Computed properties of Ge5SSe2Te2 (Cm)

The starting structure is that of GeTe (R3m), with 2/5 of the Te replaced by Se and 1/5 of the Te replaced by S in one ordered arrangement.

How was it computed?
GPAW relaxed the cell in PBEsol, with GPAW's PBE PAW data sets, plane waves to 450 eV, Gaussian smearing of 0.02 eV. That geometry also served for the hybrid HSEsol (VASP). A copy was also relaxed with the machine-learned potential PET-OMat-S.

Computing times, on virtual CPUs of a shared server
Method | k-points | One run
PBEsol (GPAW) | 8×8×2 | 1.8 min on 2 CPUs
GLLB-SC (GPAW) | 8×8×2 | 2.3 min on 2 CPUs
HSEsol (VASP) | 4×4×1 | not given
PET-OMat-S | n/a | under 1 s on 1 CPU
One run is the wall time to compute the 10-atom cell from scratch, at fixed geometry with those k-points, plus any analysis of its bands, orbitals and charges, which differs between methods.

Spin-orbit coupling is left out of the properties listed below, though the crystal holds Te. The formation energy's elemental references include the S8 molecule.

Where are the atoms?
The crystal is monoclinic (Cm). Its primitive cell in fractional coordinates:
a, b, c = 4.076, 4.076, 16.319 Å; α, β, γ = 96.47°, 96.47°, 58.68°
S 0.5427 0.5427 0.5135
Ge 0.9956 0.9956 0.9855
Ge 0.5939 0.5939 0.7924
Ge 0.1923 0.1923 0.5984
Ge 0.8003 0.8003 0.4223
Ge 0.4012 0.4012 0.2037
Se 0.3312 0.3312 0.893
Se 0.933 0.933 0.6991
Te 0.1308 0.1308 0.3155
Te 0.7259 0.7259 0.0975

What does the calculation predict?
Property | PBEsol | HSEsol | PET-OMat-S
Band gap (eV) | 0.25 | 0.50 | n/a
Formation energy (eV/atom) | −0.191 | n/a | −0.165
Volume per atom (Å³) | 22.97 | n/a | 25.28
Bulk modulus (GPa) | n/a | n/a | 31

The PBEsol gap is so narrow that the bands may be crossed or inverted.

What is known of its stability?
At 0 K, PET-OMat-S finds no imaginary vibration in a supercell of 40 atoms.